Relaxed structures: Mo5S3Se7

The amount of Te in Mo5S3Se7 was varied, by putting it in place of one S atom (site 2 of 3) in cells of 45 and 30 atoms. In each cell the atoms and the lattice relaxed.

Te substituting for S (site 2 of 3) in Mo5S3Se7 (Cm), 11.1% Te, relaxed in r2SCAN+D3(BJ):
45
Lattice="-8.0126 4.9118 -0.1605 -8.0126 -4.9118 -0.1605 0.0945 0 11.4566" pbc="T T T"
Mo -14.94 0.006 1.232
Mo -6.928 -1.643 1.392
Mo -6.921 1.637 1.381
Se -8.844 -3.275 1.566
Se -8.834 -0.001 1.568
Se -8.834 3.275 1.568
Se -12.487 0.007 1.857
Se -4.474 -1.644 2.018
Se -4.472 1.637 2.014
Mo -13.305 -1.636 3.586
Mo -13.306 1.637 3.599
Se -15.218 0.002 3.739
Mo -5.293 -0.001 3.746
Se -7.206 -1.639 3.9
Se -7.206 1.637 3.89
S -10.999 -1.642 4.243
S -10.998 1.637 4.245
S -2.987 0.004 4.403
Mo -11.685 -0.002 5.871
Mo -3.672 -1.635 6.032
Mo -3.677 1.637 6.037
Se -5.586 -3.275 6.273
Se -5.585 -0.011 6.252
Se -5.585 3.286 6.252
Se -9.223 -3.275 6.441
Se -9.228 -0.021 6.415
Se -9.228 3.296 6.415
Mo -10.088 1.637 8.123
Mo -10.072 -1.639 8.174
S -11.84 -0.004 8.264
Mo -2.059 0.002 8.334
S -3.827 -1.634 8.424
S -3.82 1.637 8.43
S -15.789 0.031 8.72
Te -7.455 1.637 8.681
S -7.776 -1.668 8.881
Mo -8.507 -3.275 10.502
Mo -8.469 -0.051 10.515
Mo -8.469 3.326 10.515
Se -10.345 1.637 10.633
Se -10.425 -1.639 10.68
Se -2.412 0.001 10.84
Se -6.041 -3.275 11.092
Se -6.011 -0.021 11.115
Se -6.011 3.296 11.115

Te substituting for S (site 2 of 3) in Mo5S3Se7 (Cm), 11.1% Te, relaxed in rVV10:
45
Lattice="-8.0871 4.9919 -0.2009 -8.0871 -4.9919 -0.2009 0.1501 0 11.6047" pbc="T T T"
Mo -15.071 0.007 1.174
Mo -6.984 -1.671 1.375
Mo -6.978 1.664 1.364
Se -8.936 -3.328 1.556
Se -8.926 -0.001 1.56
Se -8.926 3.329 1.56
Se -12.574 0.009 1.81
Se -4.487 -1.673 2.011
Se -4.484 1.664 2.006
Mo -13.408 -1.663 3.569
Mo -13.408 1.664 3.584
Se -15.356 0.002 3.726
Mo -5.32 -0.001 3.77
Se -7.269 -1.666 3.927
Se -7.269 1.664 3.916
S -11.068 -1.668 4.238
S -11.067 1.664 4.241
S -2.981 0.004 4.439
Mo -11.761 -0.001 5.89
Mo -3.674 -1.663 6.091
Mo -3.678 1.664 6.096
Se -5.625 -3.328 6.343
Se -5.622 -0.013 6.318
Se -5.622 3.341 6.318
Se -9.263 -0.021 6.441
Se -9.263 3.349 6.441
Se -9.256 -3.328 6.467
Mo -10.125 -1.665 8.231
Mo -10.144 1.664 8.178
S -11.919 -0.004 8.318
Mo -2.038 0.001 8.432
S -3.832 -1.66 8.519
S -3.823 1.664 8.523
S -15.886 0.032 8.752
Te -7.468 1.664 8.75
S -7.799 -1.696 8.953
Mo -8.539 -3.328 10.596
Mo -8.5 -0.055 10.612
Mo -8.5 3.383 10.612
Se -10.409 1.664 10.733
Se -10.493 -1.666 10.78
Se -2.406 0.002 10.981
Se -6.027 -3.328 11.19
Se -5.996 -0.023 11.215
Se -5.996 3.351 11.215

Te substituting for S (site 2 of 3) in Mo5S3Se7 (Cm), 16.7% Te, relaxed in r2SCAN+D3(BJ):
30
Lattice="0.0005 6.5605 -0.0001 8.0218 -1.6395 0.1496 -0.0774 3.2805 -11.5003" pbc="T T T"
Mo 1.001 3.281 -9.925
Mo 1.005 6.561 -9.945
Se 7.113 3.283 -9.615
Se 7.112 6.56 -9.615
Se 3.456 3.281 -9.304
Se 3.456 6.56 -9.31
Mo 2.635 1.64 -7.575
Mo 2.633 4.921 -7.576
Se 0.721 3.28 -7.42
Se 0.721 6.562 -7.438
S 4.941 1.643 -6.916
S 4.938 4.918 -6.922
Mo 4.243 3.285 -5.288
Mo 4.258 6.556 -5.292
Se 2.344 1.627 -5.069
Se 2.339 4.935 -5.07
Se 6.704 3.297 -4.743
Se 6.714 6.544 -4.742
Mo 5.85 1.638 -3.032
Mo 5.87 4.923 -2.986
S 4.106 3.286 -2.895
S 4.1 6.555 -2.897
Te 0.462 3.28 -2.613
S 0.143 6.56 -2.416
Mo 7.463 -0.041 -0.627
Mo 7.461 3.323 -0.628
Se 5.583 1.64 -0.518
Se 5.511 4.922 -0.476
Se 1.901 1.623 -0.165
Se 1.897 4.938 -0.165

Te substituting for S (site 2 of 3) in Mo5S3Se7 (Cm), 16.7% Te, relaxed in rVV10:
30
Lattice="0.0007 6.6679 -0.0002 8.0949 -1.6661 0.1897 -0.1327 3.3343 -11.6532" pbc="T T T"
Mo 0.963 3.334 -10.051
Mo 0.967 6.668 -10.074
Se 7.112 3.337 -9.694
Se 7.111 6.668 -9.695
Se 3.463 3.335 -9.423
Se 3.462 6.667 -9.43
Mo 2.627 1.667 -7.663
Mo 2.624 5.002 -7.664
Se 0.677 3.333 -7.504
Se 0.678 6.67 -7.524
S 4.966 1.67 -6.991
S 4.963 4.998 -6.997
Mo 4.26 3.34 -5.34
Mo 4.277 6.663 -5.344
Se 2.326 1.652 -5.114
Se 2.321 5.018 -5.115
Se 6.762 3.352 -4.786
Se 6.774 6.651 -4.785
Mo 5.887 1.665 -3.046
Mo 5.909 5.004 -2.998
S 4.12 3.341 -2.911
S 4.113 6.662 -2.913
Te 0.469 3.334 -2.652
S 0.139 6.668 -2.45
Mo 7.523 -0.044 -0.597
Mo 7.521 3.38 -0.598
Se 5.609 1.667 -0.487
Se 5.533 5.003 -0.444
Se 1.934 1.648 -0.171
Se 1.929 5.02 -0.171
